Relaxed structures: Ir3PtGe4

One point defect at a time was put into Ir3PtGe4: Ir vacancy (site 1 of 3); Pt vacancy; Ge interstitial. The perfect cell has 32 atoms. Its lattice was held, and the atoms relaxed.

A neutral Ir vacancy (site 1 of 3) in Ir3PtGe4 (Pm), 32-atom cell, relaxed in r2SCAN:
31
Lattice="-5.5378 0 -6.2926 5.6092 0 -6.3012 5.5735 -7.1895 -0.0043" pbc="T T T"
Ge 1.685 -1.739 -11.879
Ge 3.925 -3.598 -10.831
Ir 5.634 -5.428 -10.041
Ir 0.06 -1.762 -10.037
Pt 2.863 -5.429 -9.467
Pt 2.826 -1.826 -9.466
Ge 1.045 -3.609 -8.64
Ge 1.044 0 -8.609
Ge 4.592 -5.382 -7.644
Ge -0.981 -1.808 -7.64
Ge 4.475 -1.78 -7.616
Ir 2.908 0 -6.883
Ir 2.781 -3.62 -6.846
Ir -2.799 0 -6.842
Ir 0.001 -3.662 -6.293
Ir 5.574 -3.528 -6.297
Ir 0.044 0 -6.269
Ge 1.649 -5.45 -5.582
Ge 7.292 -5.385 -5.529
Ge 1.719 -1.805 -5.525
Ge 4.053 0 -4.688
Ge 3.889 -3.591 -4.534
Ge -1.719 0 -4.54
Ir 5.596 -5.463 -3.65
Ir 0.022 -1.726 -3.646
Pt 2.79 -5.363 -3.169
Pt 2.827 -1.76 -3.17
Ge 1.009 -3.58 -2.343
Ge 1.139 0 -2.326
Ge 4.439 -5.41 -1.319
Ir 2.745 -3.569 -0.549

A neutral Ir vacancy (site 1 of 3) in Ir3PtGe4 (Pm), 32-atom cell, relaxed in PBEsol:
31
Lattice="-5.5191 0 -6.2559 5.5874 0 -6.262 5.5532 -7.1651 -0.003" pbc="T T T"
Ge 1.682 -1.728 -11.804
Ge 3.893 -3.581 -10.756
Ir 5.596 -5.398 -9.988
Ir 0.042 -1.767 -9.985
Pt 2.836 -5.422 -9.397
Pt 2.798 -1.813 -9.38
Ge 1.042 -3.602 -8.588
Ge 1.029 0 -8.566
Ge 4.575 -5.365 -7.593
Ge -0.979 -1.8 -7.59
Ge 4.482 -1.772 -7.559
Ir 2.897 0 -6.861
Ir 2.791 -3.618 -6.821
Ir -2.778 0 -6.821
Ir 0.019 -3.637 -6.236
Ir 5.572 -3.528 -6.239
Ir 0.051 0 -6.222
Ge 1.648 -5.437 -5.545
Ge 7.279 -5.368 -5.505
Ge 1.726 -1.797 -5.502
Ge 4.037 0 -4.665
Ge 3.859 -3.584 -4.497
Ge -1.723 0 -4.507
Ir 5.561 -5.433 -3.656
Ir 0.008 -1.733 -3.653
Pt 2.764 -5.352 -3.121
Pt 2.801 -1.744 -3.138
Ge 1.007 -3.563 -2.329
Ge 1.101 0 -2.311
Ge 4.448 -5.393 -1.3
Ir 2.757 -3.547 -0.562

A neutral Pt vacancy in Ir3PtGe4 (Pm), 32-atom cell, relaxed in r2SCAN:
31
Lattice="-5.5378 0 -6.2926 5.6092 0 -6.3012 5.5735 -7.1895 -0.0043" pbc="T T T"
Ge 1.717 -1.771 -11.874
Ge 3.911 -3.582 -10.823
Ir 5.644 -5.392 -10.032
Ir 0.083 -1.781 -10.021
Pt 2.8 -5.392 -9.422
Pt 2.855 -1.733 -9.441
Ge 6.685 -7.135 -8.668
Ge 1.056 -3.594 -8.614
Ge 4.593 -5.392 -7.677
Ge -0.992 -1.806 -7.632
Ge 4.581 -1.789 -7.636
Ir 8.387 -7.171 -6.863
Ir 2.817 -7.133 -6.77
Ir 2.817 -3.651 -6.77
Ir 5.61 -7.187 -6.323
Ir 0 -7.106 -6.317
Ir 0 -3.678 -6.317
Ir 5.61 -3.598 -6.323
Ge 1.681 -1.824 -5.577
Ge 1.664 -5.392 -5.488
Ge 7.303 -5.392 -5.532
Ge 3.966 -7.163 -4.508
Ge 3.966 -3.621 -4.508
Ge 3.875 -0.013 -4.526
Ir 5.505 -5.392 -3.751
Ir 0.047 -1.813 -3.724
Pt 2.819 -1.862 -3.144
Ge 1.076 -3.649 -2.367
Ge 1.02 -0.001 -2.317
Ge 4.375 -5.392 -1.513
Ir 2.778 -3.613 -0.562

A neutral Pt vacancy in Ir3PtGe4 (Pm), 32-atom cell, relaxed in PBEsol:
31
Lattice="-5.5191 0 -6.2559 5.5874 0 -6.262 5.5532 -7.1651 -0.003" pbc="T T T"
Ge 1.702 -1.757 -11.804
Ge 3.887 -3.569 -10.752
Ir 5.614 -5.374 -9.984
Ir 0.061 -1.766 -9.972
Pt 2.778 -5.374 -9.355
Pt 2.826 -1.739 -9.358
Ge 6.658 -7.106 -8.613
Ge 1.04 -3.586 -8.575
Ge 4.574 -5.374 -7.632
Ge -0.975 -1.799 -7.569
Ge 4.578 -1.783 -7.572
Ir 8.372 -7.164 -6.833
Ir 2.821 -7.122 -6.764
Ir 2.821 -3.625 -6.764
Ir 5.603 -7.147 -6.258
Ir 0.015 -7.047 -6.268
Ir 0.015 -3.7 -6.268
Ir 5.603 -3.601 -6.258
Ge 7.298 -5.374 -5.502
Ge 1.667 -1.826 -5.545
Ge 1.705 -5.374 -5.44
Ge 3.924 -7.141 -4.469
Ge 3.924 -3.606 -4.469
Ge 3.853 -0.013 -4.493
Ir 5.479 -5.374 -3.749
Ir 0.027 -1.816 -3.713
Pt 2.791 -1.844 -3.099
Ge 1.071 -3.642 -2.351
Ge 6.559 -7.162 -2.319
Ge 4.328 -5.374 -1.528
Ir 2.784 -3.583 -0.571

A neutral Ge interstitial in Ir3PtGe4 (Pm), 32-atom cell, relaxed in r2SCAN:
33
Lattice="-5.5378 0 -6.2926 5.6092 0 -6.3012 5.5735 -7.1895 -0.0043" pbc="T T T"
Ge 1.664 -2.02 -12.129
Ge 3.888 -3.582 -10.834
Ir 5.697 -5.393 -10.1
Ir 0.123 -1.796 -10.095
Pt 2.882 -5.393 -9.434
Pt 2.891 -1.794 -9.347
Ge 1.059 -3.514 -8.618
Ge 0.87 0 -8.436
Ge 4.474 -5.418 -7.608
Ge -1.1 -1.772 -7.604
Ge 4.638 -1.832 -7.63
Ir 2.827 -3.466 -6.921
Ir 2.763 0 -6.868
Ir -2.867 0 -6.837
Ir 5.564 -3.708 -6.279
Ir -0.009 -3.481 -6.275
Ir 5.535 0 -6.311
Ir -0.066 0 -6.215
Ge 1.629 -5.169 -5.832
Ge 7.31 -5.431 -5.532
Ge 1.737 -1.758 -5.528
Ge 3.852 -3.608 -4.537
Ge -3.841 0 -4.472
Ge 3.854 0 -4.545
Ge -1.363 0 -4.246
Ir 5.657 -5.292 -3.716
Ir 0.083 -1.897 -3.711
Pt 2.855 -5.396 -3.05
Pt 2.846 -1.796 -3.137
Ge 1.035 0 -2.389
Ge 1.023 -3.675 -2.321
Ge 4.602 -5.357 -1.333
Ir 2.791 -3.724 -0.624

A neutral Ge interstitial in Ir3PtGe4 (Pm), 32-atom cell, relaxed in PBEsol:
33
Lattice="-5.5191 0 -6.2559 5.5874 0 -6.262 5.5532 -7.1651 -0.003" pbc="T T T"
Ge 1.692 -2.022 -12.052
Ge 3.86 -3.577 -10.766
Ir 5.649 -5.361 -10.044
Ir 0.096 -1.804 -10.041
Pt 2.848 -5.373 -9.358
Pt 2.857 -1.787 -9.296
Ge 1.046 -3.505 -8.565
Ge 0.853 0 -8.38
Ge 4.459 -5.396 -7.553
Ge 4.63 -1.82 -7.589
Ge -1.094 -1.769 -7.55
Ir 2.835 -3.437 -6.901
Ir 2.774 0 -6.85
Ir -2.838 0 -6.806
Ir 5.529 0 -6.267
Ir 5.557 -3.694 -6.227
Ir 0.004 -3.471 -6.224
Ir -0.05 0 -6.155
Ge 1.658 -5.143 -5.793
Ge 7.29 -5.419 -5.499
Ge 1.736 -1.746 -5.496
Ge 3.826 -3.588 -4.507
Ge 3.84 0 -4.505
Ge -3.856 0 -4.442
Ge -1.377 0 -4.212
Ir 5.62 -5.267 -3.702
Ir 0.067 -1.898 -3.699
Pt 2.814 -1.792 -3.099
Pt 2.823 -5.379 -3.037
Ge 1.03 0 -2.384
Ge 1.012 -3.66 -2.306
Ge 4.596 -5.345 -1.33
Ir 2.8 -3.729 -0.642
